Crystal record: GaAl2PBi2 (Imm2)

GaAl2PBi2 was modelled from GaAl2PSb2 (Imm2; itself made from AlSb by substitution) by replacing Sb by Bi.

The geometry is from PBEsol (Quantum ESPRESSO, 90 Ry cutoff) under symmetry constraints. Single-point runs followed with the hybrid HSE06 (VASP). Values from the machine-learned potential PET-MAD-S 1.6 and r2SCAN (VASP) follow a separate relaxation.

Computing times, on virtual CPUs of a shared Intel Xeon server
Method | k-points | One run
PBEsol (Quantum ESPRESSO) | 7×7×7 | 8.4 min on 6 CPUs
r2SCAN (VASP) | 7×7×7 | not given
TM (VASP) | 7×7×7 | not given
HSE06 (VASP) | 4×4×4 | not given
sX-LDA (VASP) | 4×4×4 | not given
PET-MAD-S 1.6 | n/a | under 1 s on 1 CPU
One run is the wall time to compute the 6-atom cell from scratch, at fixed geometry with those k-points, plus any analysis of its bands, orbitals and charges, which differs between methods.

Spin-orbit coupling is left out of the properties listed below, though the crystal holds Bi. The formation energy's elemental references include orthorhombic P.

data_GaAl2PBi2
_symmetry_space_group_name_H-M 'Imm2'
_symmetry_Int_Tables_number 44
_cell_length_a 4.27
_cell_length_b 12.804
_cell_length_c 6.033
_cell_angle_alpha 90
_cell_angle_beta 90
_cell_angle_gamma 90
loop_
_atom_site_label
_atom_site_fract_x
_atom_site_fract_y
_atom_site_fract_z
Al1 0 0.3521 0.0205
P1 0 0.5 0.2553
Ga1 0 0 0.9618
Bi1 0 0.1653 0.246

At 0 K, PBEsol finds no imaginary vibration at the zone centre.

Band gap (eV): PBEsol gives 0.00, HSE06 gives 0.20, r2SCAN gives 0.00
Formation energy (eV/atom): PBEsol gives −0.043, PET-MAD-S 1.6 gives −0.142, r2SCAN gives −0.150
Volume per atom (Å³): PBEsol gives 27.48, PET-MAD-S 1.6 gives 27.81, r2SCAN gives 27.65
Bulk modulus (GPa): PBEsol gives 52, PET-MAD-S 1.6 gives 51
Shear modulus (GPa): PBEsol gives 28, PET-MAD-S 1.6 gives 29
Debye temperature from elasticity (K): PBEsol gives 241, PET-MAD-S 1.6 gives 247

It has no band gap in PBEsol.